Computed properties of Al4GeO8 (C2/m)

This crystal was built from Ga4GeO8 (C2/m) by replacing Ga by Al.

Method
We optimised the atoms and lattice with plane-wave PBEsol in VASP, keeping the symmetry. We then ran the hybrid HSE06@PBE (GPAW) on the result. For comparison we relaxed it with the machine-learned potential MACE-MPA-0.

Computing times, on virtual CPUs of a shared server
Method | k-points | One run
PBEsol (VASP) | 9×9×4 | not given
HSE06@PBE (GPAW) | 5×5×2 | 10 min on 4 CPUs
MACE-MPA-0 | n/a | under 1 s on 1 CPU
One run is the wall time to compute the 13-atom cell from scratch, at fixed geometry with those k-points, plus any analysis of its bands, orbitals and charges, which differs between methods.

In PBEsol, the valence edge lies off the points of symmetry and was only roughly located, which at times puts the hole mass 10% or more off.

Properties
Property | Method and value
Band gap (eV) | PBEsol gives 3.88, HSE06@PBE gives 5.81
Formation energy (eV/atom) | PBEsol gives −2.815, MACE-MPA-0 gives −2.857
Volume per atom (Å³) | PBEsol gives 9.97, MACE-MPA-0 gives 10.21
Bulk modulus (GPa) | MACE-MPA-0 gives 170
Harmonic-mean electron mass (m_e) | PBEsol gives 0.407
Harmonic-mean hole mass (m_e) | PBEsol gives 4.63

In PBEsol the gap is indirect; the valence edge is mainly O p.

Stability
At 0 K, MACE-MPA-0 finds no imaginary vibration in a supercell of 52 atoms.

Structure
The crystal is monoclinic (C2/m). Its primitive cell in extended XYZ format, in Å:
13
Lattice="5.8646 -1.4622 0.0032 5.8646 1.4622 0.0032 -5.1858 0 7.5537" pbc="T T T"
O -2.318 0 5.213
O 8.862 0 2.347
O 1.809 0 6.982
O 4.735 0 0.578
O 1.37 0 4.075
O 0.782 0 1.673
O 5.761 0 5.887
O 5.173 0 3.485
Al 2.599 0 5.397
Al 3.944 0 2.164
Al -0.483 0 4.803
Al 7.027 0 2.757
Ge 0 0 0

Ge has 6 O at 1.85 to 1.94 Å.